Relaxed structures: Hf2SnSiO8

In Hf2SnSiO8, every Sn atom was replaced by Ti or Pb. Each began in the structure of Hf2SnSiO8, and the atoms and the lattice relaxed within its symmetry.

Hf2SnSiO8 (Cmm2), relaxed in r2SCAN (our DFT code):
{"group": "Cmm2", "cell": {"a": 6.555, "b": 6.6, "c": 6.184}, "sites": [["Hf", "2a", 0, 0, 0.9874], ["Hf", "2b", 0, 0.5, 0.2483], ["O", "4d", 0.1835, 0.5, 0.9672], ["O", "4d", 0.1843, 0.5, 0.5274], ["O", "4e", 0, 0.1911, 0.2539], ["O", "4e", 0, 0.2221, 0.7528], ["Si", "2b", 0, 0.5, 0.7481], ["Sn", "2a", 0, 0, 0.5136]]}

Hf2SnSiO8 (Cmm2), relaxed in LDA+U (VASP):
{"group": "Cmm2", "cell": {"a": 6.5, "b": 6.552, "c": 6.14}, "sites": [["Hf", "2a", 0, 0, 0.9883], ["Hf", "2b", 0, 0.5, 0.2463], ["O", "4d", 0.1833, 0.5, 0.5255], ["O", "4d", 0.1845, 0.5, 0.9684], ["O", "4e", 0, 0.1918, 0.2521], ["O", "4e", 0, 0.2228, 0.7557], ["Si", "2b", 0, 0.5, 0.7483], ["Sn", "2a", 0, 0, 0.5136]]}

Hf2SnSiO8 (Cmm2), relaxed in BEEF-vdW (VASP):
{"group": "Cmm2", "cell": {"a": 6.623, "b": 6.665, "c": 6.233}, "sites": [["Hf", "2a", 0, 0, 0.987], ["Hf", "2b", 0, 0.5, 0.2478], ["O", "4d", 0.1828, 0.5, 0.5263], ["O", "4d", 0.1839, 0.5, 0.969], ["O", "4e", 0, 0.1919, 0.2512], ["O", "4e", 0, 0.2217, 0.7552], ["Si", "2b", 0, 0.5, 0.7495], ["Sn", "2a", 0, 0, 0.5123]]}

Hf2TiSiO8 (Cmm2), relaxed in r2SCAN (our DFT code):
{"group": "Cmm2", "cell": {"a": 6.491, "b": 6.544, "c": 6.071}, "sites": [["Hf", "2a", 0, 0, 0.9915], ["Hf", "2b", 0, 0.5, 0.2562], ["O", "4d", 0.1828, 0.5, 0.9664], ["O", "4d", 0.1912, 0.5, 0.5302], ["O", "4e", 0, 0.1891, 0.2627], ["O", "4e", 0, 0.2131, 0.7372], ["Si", "2b", 0, 0.5, 0.7455], ["Ti", "2a", 0, 0, 0.5139]]}

Hf2TiSiO8 (Cmm2), relaxed in LDA+U (VASP):
{"group": "Cmm2", "cell": {"a": 6.445, "b": 6.493, "c": 6.041}, "sites": [["Hf", "2a", 0, 0, 0.9909], ["Hf", "2b", 0, 0.5, 0.2536], ["O", "4d", 0.1838, 0.5, 0.9684], ["O", "4d", 0.1905, 0.5, 0.528], ["O", "4e", 0, 0.1901, 0.2605], ["O", "4e", 0, 0.2148, 0.7422], ["Si", "2b", 0, 0.5, 0.746], ["Ti", "2a", 0, 0, 0.5114]]}

Hf2TiSiO8 (Cmm2), relaxed in BEEF-vdW (VASP):
{"group": "Cmm2", "cell": {"a": 6.551, "b": 6.608, "c": 6.106}, "sites": [["Hf", "2a", 0, 0, 0.9924], ["Hf", "2b", 0, 0.5, 0.2564], ["O", "4d", 0.1831, 0.5, 0.9675], ["O", "4d", 0.1901, 0.5, 0.5293], ["O", "4e", 0, 0.1898, 0.2609], ["O", "4e", 0, 0.2114, 0.7378], ["Si", "2b", 0, 0.5, 0.7462], ["Ti", "2a", 0, 0, 0.5141]]}

Hf2PbSiO8 (Cmm2), relaxed in PBEsol (our DFT code):
{"group": "Cmm2", "cell": {"a": 6.64, "b": 6.69, "c": 6.262}, "sites": [["Hf", "2a", 0, 0, 0.9847], ["Hf", "2b", 0, 0.5, 0.2425], ["O", "4d", 0.1752, 0.5, 0.5268], ["O", "4d", 0.1848, 0.5, 0.9692], ["O", "4e", 0, 0.1945, 0.2408], ["O", "4e", 0, 0.2297, 0.7663], ["Pb", "2a", 0, 0, 0.5134], ["Si", "2b", 0, 0.5, 0.7532]]}

Hf2PbSiO8 (Cmm2), relaxed in LDA+U (VASP):
{"group": "Cmm2", "cell": {"a": 6.592, "b": 6.641, "c": 6.223}, "sites": [["Hf", "2a", 0, 0, 0.9855], ["Hf", "2b", 0, 0.5, 0.2414], ["O", "4d", 0.1739, 0.5, 0.5259], ["O", "4d", 0.1856, 0.5, 0.9699], ["O", "4e", 0, 0.1955, 0.2388], ["O", "4e", 0, 0.2302, 0.7682], ["Pb", "2a", 0, 0, 0.5137], ["Si", "2b", 0, 0.5, 0.7537]]}

Hf2PbSiO8 (Cmm2), relaxed in BEEF-vdW (VASP):
{"group": "Cmm2", "cell": {"a": 6.717, "b": 6.748, "c": 6.323}, "sites": [["Hf", "2a", 0, 0, 0.9847], ["Hf", "2b", 0, 0.5, 0.2424], ["O", "4d", 0.174, 0.5, 0.5266], ["O", "4d", 0.185, 0.5, 0.9708], ["O", "4e", 0, 0.1955, 0.2383], ["O", "4e", 0, 0.2295, 0.7675], ["Pb", "2a", 0, 0, 0.512], ["Si", "2b", 0, 0.5, 0.7545]]}

Hf2PbSiO8 (Cmm2), held on the lattice of Hf2SnSiO8, relaxed in r2SCAN (our DFT code):
{"group": "Cmm2", "cell": {"a": 6.555, "b": 6.6, "c": 6.184}, "sites": [["Hf", "2a", 0, 0, 0.9853], ["Hf", "2b", 0, 0.5, 0.2433], ["O", "4d", 0.1772, 0.5, 0.5276], ["O", "4d", 0.1853, 0.5, 0.968], ["O", "4e", 0, 0.1944, 0.2428], ["O", "4e", 0, 0.2305, 0.7638], ["Pb", "2a", 0, 0, 0.5147], ["Si", "2b", 0, 0.5, 0.7522]]}

Hf2PbSiO8 (Cmm2), held on the lattice of Hf2SnSiO8, relaxed in PBEsol (our DFT code):
{"group": "Cmm2", "cell": {"a": 6.554, "b": 6.607, "c": 6.183}, "sites": [["Hf", "2a", 0, 0, 0.9853], ["Hf", "2b", 0, 0.5, 0.2423], ["O", "4d", 0.1765, 0.5, 0.5266], ["O", "4d", 0.1856, 0.5, 0.9683], ["O", "4e", 0, 0.1946, 0.2422], ["O", "4e", 0, 0.2307, 0.7655], ["Pb", "2a", 0, 0, 0.5148], ["Si", "2b", 0, 0.5, 0.7522]]}

Hf2PbSiO8 (Cmm2), held on the lattice of Hf2SnSiO8, relaxed in LDA+U (VASP):
{"group": "Cmm2", "cell": {"a": 6.5, "b": 6.553, "c": 6.14}, "sites": [["Hf", "2a", 0, 0, 0.986], ["Hf", "2b", 0, 0.5, 0.241], ["O", "4d", 0.1749, 0.5, 0.5258], ["O", "4d", 0.1865, 0.5, 0.9689], ["O", "4e", 0, 0.1956, 0.2401], ["O", "4e", 0, 0.2314, 0.7678], ["Pb", "2a", 0, 0, 0.515], ["Si", "2b", 0, 0.5, 0.7527]]}

Hf2PbSiO8 (Cmm2), held on the lattice of Hf2SnSiO8, relaxed in BEEF-vdW (VASP):
{"group": "Cmm2", "cell": {"a": 6.623, "b": 6.665, "c": 6.233}, "sites": [["Hf", "2a", 0, 0, 0.9851], ["Hf", "2b", 0, 0.5, 0.2425], ["O", "4d", 0.1755, 0.5, 0.5266], ["O", "4d", 0.1858, 0.5, 0.9699], ["O", "4e", 0, 0.1955, 0.2399], ["O", "4e", 0, 0.2305, 0.7665], ["Pb", "2a", 0, 0, 0.5132], ["Si", "2b", 0, 0.5, 0.7535]]}
